Relaxed structures: Ga2AlPSb2

In Ga2AlPSb2, one Al atom in 4 was replaced by Zn, Ge or Pb. All runs used one cell of 24 atoms, in which the atoms and the lattice relaxed.

Zn substituting for Al in Ga2AlPSb2 (P3m1), 1 in 4, relaxed in PBEsol (VASP):
{"group": "P3m1", "cell": {"a": 8.292, "c": 10.352}, "sites": [["Al", "3d", 0.5019, 0.0038, 0.0003], ["Ga", "1b", "1/3", "2/3", 0.6486], ["Ga", "1c", "2/3", "1/3", 0.3543], ["Ga", "3d", 0.1652, 0.3303, 0.3562], ["Ga", "3d", 0.3346, 0.1673, 0.6493], ["P", "1c", "2/3", "1/3", 0.581], ["P", "3d", 0.1668, 0.3336, 0.5828], ["Sb", "1a", 0, 0, 0.2542], ["Sb", "1b", "1/3", "2/3", 0.9049], ["Sb", "3d", 0.0012, 0.5006, 0.2576], ["Sb", "3d", 0.3251, 0.1626, 0.9041], ["Zn", "1a", 0, 0, 0.0062]]}

Ge substituting for Al in Ga2AlPSb2 (P3m1), 1 in 4, relaxed in PBEsol (VASP):
{"group": "P3m1", "cell": {"a": 8.396, "c": 10.262}, "sites": [["Al", "3d", 0.0043, 0.5022, 0.004], ["Ga", "1b", "1/3", "2/3", 0.6418], ["Ga", "1c", "2/3", "1/3", 0.3576], ["Ga", "3d", 0.1675, 0.335, 0.3545], ["Ga", "3d", 0.3313, 0.1657, 0.6418], ["Ge", "1a", 0, 0, 0.9997], ["P", "1c", "2/3", "1/3", 0.5869], ["P", "3d", 0.1661, 0.3322, 0.5836], ["Sb", "1a", 0, 0, 0.2623], ["Sb", "1b", "1/3", "2/3", 0.9023], ["Sb", "3d", 0.3385, 0.1693, 0.9035], ["Sb", "3d", 0.5006, 0.0012, 0.2622]]}

Pb substituting for Al in Ga2AlPSb2 (P3m1), 1 in 4, relaxed in PBEsol (VASP):
{"group": "P3m1", "cell": {"a": 8.447, "c": 10.369}, "sites": [["Al", "3d", 0.0046, 0.5023, 0.0042], ["Ga", "1b", "1/3", "2/3", 0.6467], ["Ga", "1c", "2/3", "1/3", 0.3518], ["Ga", "3d", 0.1699, 0.3398, 0.3588], ["Ga", "3d", 0.3348, 0.1674, 0.6381], ["P", "1c", "2/3", "1/3", 0.5781], ["P", "3d", 0.1678, 0.3356, 0.5859], ["Pb", "1a", 0, 0, 0.0025], ["Sb", "1a", 0, 0, 0.2827], ["Sb", "1b", "1/3", "2/3", 0.9048], ["Sb", "3d", 0.0001, 0.5, 0.2612], ["Sb", "3d", 0.359, 0.1795, 0.8963]]}
